Computed properties of HgIrLi2 (I4/mmm)

HgIrLi2 was built from MgIrZn2 (I4/mmm) by replacing Zn by Li, then replacing Mg by Hg.

Structure relaxed by r2SCAN in the program VASP. Also run on that structure: the hybrid HSE06 (VASP) and RPA@r2SCAN (VASP). Relaxed separately: PBEsol (GPAW).

Computing times, on virtual CPUs of a shared Intel Xeon server
Method | k-points | One run
r2SCAN (VASP) | 13×13×13 | not given
r2SCAN (GPAW) | 13×13×13 | 2.8 min on 8 CPUs
PBEsol (GPAW) | 13×13×13 | 2.7 min on 2 CPUs
LAK (VASP) | 13×13×13 | not given
HSE06 (VASP) | 10×10×10 | not given
RPA@r2SCAN (VASP) | n/a | not given
One run is the wall time to compute the 4-atom cell from scratch, at fixed geometry with those k-points, plus any analysis of its bands, orbitals and charges, which differs between methods. HSE06 (VASP) takes its exact exchange from every second k-point along each axis. The RPA's time for a cell covers about twenty starts of its program, on the primitive cell and several k-meshes, which count as one run.

The RPA's numerical error is about 5 meV per atom in a crystal with a clear gap and 15 in one without, or at times three times that, so it doesn't resolve smaller differences. The Fermi velocity is from interpolated bands, which at times puts it 10 to 20% too low. HSE06 tends to make a metal's bands too wide and its moments too large, so a GGA is often nearer to measurement. The density of states is a broadened average over interpolated bands, and can be 20% or more from the value at the Fermi level itself.

The crystal is tetragonal, I4/mmm (No. 139), with a = 3.937 Å, c = 7.544 Å. Its sites are Hg 2a (0, 0, 0); Li 4d (0, 1/2, 1/4); Ir 2b (0, 0, 1/2).

At 0 K, the machine-learned potential PET-OMat-S finds no imaginary vibration in a supercell of 32 atoms.

Method | Formation energy (eV/atom) | Volume per atom (Å³) | Density of states at E_F (states/eV per atom) | Mean Fermi velocity (10⁵ m/s)
r2SCAN | −0.131 | 14.61 | 0.36 | 6.7
HSE06 | n/a | n/a | 0.28 | 8.8
PBEsol | −0.077 | 14.62 | 0.40 | 6.2
RPA@r2SCAN | −0.091 | n/a | n/a | n/a

It has no band gap in r2SCAN, and the states at the Fermi level are mainly Ir d. It has none in HSE06 either. Local-orbital LDA in the program SIESTA disagrees on the volume per atom, giving 13.47 Å³.